Relaxed structures: TaCr2

In TaCr2, one Cr atom in 16 was replaced by Nb, Ru or Ir. All runs used one cell of 24 atoms, in which the atoms and the lattice relaxed.

TaCr2 (Fd-3m), relaxed in HSEsol:
{"group": "Fd-3m", "origin": 2, "cell": {"a": 6.814}, "sites": [["Cr", "16d", 0, 0, 0.5], ["Ta", "8a", 0.125, 0.125, 0.125]]}

Nb substituting for Cr in TaCr2 (Fd-3m), 1 in 16, relaxed in r2SCAN:
{"group": "R-3m", "cell": {"a": 9.802, "c": 12.075}, "sites": [["Cr", "9d", 0, 0.5, 0.5], ["Cr", "18f", 0, 0.2489, 0], ["Cr", "18h", 0.0857, 0.1714, 0.6719], ["Nb", "3b", 0, 0, 0.5], ["Ta", "6c", 0, 0, 0.1229], ["Ta", "18h", 0.0043, 0.5021, 0.8752]]}

Nb substituting for Cr in TaCr2 (Fd-3m), 1 in 16, relaxed in PBEsol:
{"group": "R-3m", "cell": {"a": 9.753, "c": 11.999}, "sites": [["Cr", "9d", 0, 0.5, 0.5], ["Cr", "18f", 0, 0.249, 0], ["Cr", "18h", 0.0856, 0.1711, 0.6719], ["Nb", "3b", 0, 0, 0.5], ["Ta", "6c", 0, 0, 0.123], ["Ta", "18h", 0.0043, 0.5021, 0.8752]]}

Nb substituting for Cr in TaCr2 (Fd-3m), 1 in 16, relaxed in HSE06:
{"group": "R-3m", "cell": {"a": 9.745, "c": 12.06}, "sites": [["Cr", "9d", 0, 0.5, 0.5], ["Cr", "18f", 0, 0.2486, 0], ["Cr", "18h", 0.0866, 0.1732, 0.6726], ["Nb", "3b", 0, 0, 0.5], ["Ta", "6c", 0, 0, 0.1226], ["Ta", "18h", 0.0044, 0.5022, 0.8752]]}

Nb substituting for Cr in TaCr2 (Fd-3m), 1 in 16, relaxed in HSEsol:
{"group": "R-3m", "cell": {"a": 9.679, "c": 11.972}, "sites": [["Cr", "9d", 0, 0.5, 0.5], ["Cr", "18f", 0, 0.2486, 0], ["Cr", "18h", 0.0865, 0.1731, 0.6726], ["Nb", "3b", 0, 0, 0.5], ["Ta", "6c", 0, 0, 0.1226], ["Ta", "18h", 0.0045, 0.5022, 0.8752]]}

Ru substituting for Cr in TaCr2 (Fd-3m), 1 in 16, relaxed in r2SCAN:
{"group": "R-3m", "cell": {"a": 9.736, "c": 12.06}, "sites": [["Cr", "9d", 0, 0.5, 0.5], ["Cr", "18f", 0, 0.2502, 0], ["Cr", "18h", 0.084, 0.1681, 0.6708], ["Ru", "3b", 0, 0, 0.5], ["Ta", "6c", 0, 0, 0.1233], ["Ta", "18h", 0.0018, 0.5009, 0.8744]]}

Ru substituting for Cr in TaCr2 (Fd-3m), 1 in 16, relaxed in PBEsol:
{"group": "R-3m", "cell": {"a": 9.685, "c": 11.999}, "sites": [["Cr", "9d", 0, 0.5, 0.5], ["Cr", "18f", 0, 0.2504, 0], ["Cr", "18h", 0.084, 0.1681, 0.6708], ["Ru", "3b", 0, 0, 0.5], ["Ta", "6c", 0, 0, 0.1233], ["Ta", "18h", 0.0016, 0.5008, 0.8744]]}

Ru substituting for Cr in TaCr2 (Fd-3m), 1 in 16, relaxed in HSE06:
{"group": "R-3m", "cell": {"a": 9.685, "c": 12.025}, "sites": [["Cr", "9d", 0, 0.5, 0.5], ["Cr", "18f", 0, 0.2499, 0], ["Cr", "18h", 0.0844, 0.1687, 0.6713], ["Ru", "3b", 0, 0, 0.5], ["Ta", "6c", 0, 0, 0.123], ["Ta", "18h", 0.002, 0.501, 0.8741]]}

Ru substituting for Cr in TaCr2 (Fd-3m), 1 in 16, relaxed in HSEsol:
{"group": "R-3m", "cell": {"a": 9.616, "c": 11.947}, "sites": [["Cr", "9d", 0, 0.5, 0.5], ["Cr", "18f", 0, 0.2499, 0], ["Cr", "18h", 0.0844, 0.1687, 0.6714], ["Ru", "3b", 0, 0, 0.5], ["Ta", "6c", 0, 0, 0.123], ["Ta", "18h", 0.002, 0.501, 0.8741]]}

Ir substituting for Cr in TaCr2 (Fd-3m), 1 in 16, relaxed in r2SCAN:
{"group": "R-3m", "cell": {"a": 9.723, "c": 12.113}, "sites": [["Cr", "9d", 0, 0.5, 0.5], ["Cr", "18f", 0, 0.2504, 0], ["Cr", "18h", 0.0845, 0.169, 0.6722], ["Ir", "3b", 0, 0, 0.5], ["Ta", "6c", 0, 0, 0.1229], ["Ta", "18h", 0.0017, 0.5009, 0.8744]]}

Ir substituting for Cr in TaCr2 (Fd-3m), 1 in 16, relaxed in PBEsol:
{"group": "R-3m", "cell": {"a": 9.669, "c": 12.056}, "sites": [["Cr", "9d", 0, 0.5, 0.5], ["Cr", "18f", 0, 0.2505, 0], ["Cr", "18h", 0.0845, 0.169, 0.6723], ["Ir", "3b", 0, 0, 0.5], ["Ta", "6c", 0, 0, 0.1227], ["Ta", "18h", 0.0016, 0.5008, 0.8744]]}

Ir substituting for Cr in TaCr2 (Fd-3m), 1 in 16, relaxed in HSE06:
{"group": "R-3m", "cell": {"a": 9.67, "c": 12.086}, "sites": [["Cr", "9d", 0, 0.5, 0.5], ["Cr", "18f", 0, 0.2497, 0], ["Cr", "18h", 0.0846, 0.1693, 0.6727], ["Ir", "3b", 0, 0, 0.5], ["Ta", "6c", 0, 0, 0.1227], ["Ta", "18h", 0.0021, 0.5011, 0.8739]]}

Ir substituting for Cr in TaCr2 (Fd-3m), 1 in 16, relaxed in HSEsol:
{"group": "R-3m", "cell": {"a": 9.6, "c": 12.012}, "sites": [["Cr", "9d", 0, 0.5, 0.5], ["Cr", "18f", 0, 0.2498, 0], ["Cr", "18h", 0.0847, 0.1693, 0.6728], ["Ir", "3b", 0, 0, 0.5], ["Ta", "6c", 0, 0, 0.1226], ["Ta", "18h", 0.0021, 0.5011, 0.874]]}
